HfSnF8 (P2)

This crystal was modelled from HfCl4 (P2/c) by replacing 50% of the Hf by Sn in an ordered pattern, then replacing Cl by F.

GPAW relaxed the cell in PBE+D3(BJ), with GPAW's PBE PAW data sets, plane waves to 600 eV, Gaussian smearing of 0.02 eV, D3(BJ) dispersion. That geometry also served for the hybrid HSE06 (VASP). A copy was also relaxed with the machine-learned potential PET-MAD-S 1.6+D3(BJ).

Computing times, on virtual CPUs of a shared server
Method | k-points | One run
PBE+D3(BJ) (GPAW) | 5×4×6 | 2.5 min on 4 CPUs
HSE06 (VASP) | 3×3×3 | not given
PET-MAD-S 1.6+D3(BJ) | n/a | under 1 s on 1 CPU
One run is the wall time to compute the 10-atom cell from scratch, at fixed geometry with those k-points, plus any analysis of its bands, orbitals and charges, which differs between methods.

A machine-learned potential finds that this structure, once disturbed, distorts and gains at least 62 meV per atom.

data_HfSnF8
_symmetry_space_group_name_H-M 'P2'
_symmetry_Int_Tables_number 3
_cell_length_a 4.983
_cell_length_b 5.382
_cell_length_c 5.237
_cell_angle_alpha 90
_cell_angle_beta 103.35
_cell_angle_gamma 90
loop_
_atom_site_label
_atom_site_fract_x
_atom_site_fract_y
_atom_site_fract_z
F1 0.259 0.5869 0.2864
F2 0.7264 0.9041 0.2211
F3 0.2244 0.0665 0.3135
F4 0.2378 0.4137 0.7138
Sn1 0.5 0.304 0.5
Hf1 0 0.7536 0.5

Hf has 8 F at 1.93 to 2.35 Å; Sn has 6 F at 1.96 to 2.10 Å.

Property | PBE+D3(BJ) | HSE06 | PET-MAD-S 1.6+D3(BJ)
Band gap (eV) | 4.11 | 6.24 | n/a
Formation energy (eV/atom) | −2.982 | n/a | −3.300
Volume per atom (Å³) | 13.67 | n/a | 11.92
Harmonic-mean electron mass (m_e) | 0.843 | n/a | n/a

In PBE+D3(BJ) the gap is nearly direct; the valence edge is mainly F p; the conduction edge is mainly Sn s and F p. Local-orbital LDA in the program SIESTA has no result, as its relaxation didn't settle in 14 steps.

At 0 K, PET-MAD-S 1.6+D3(BJ) finds it unstable against strain.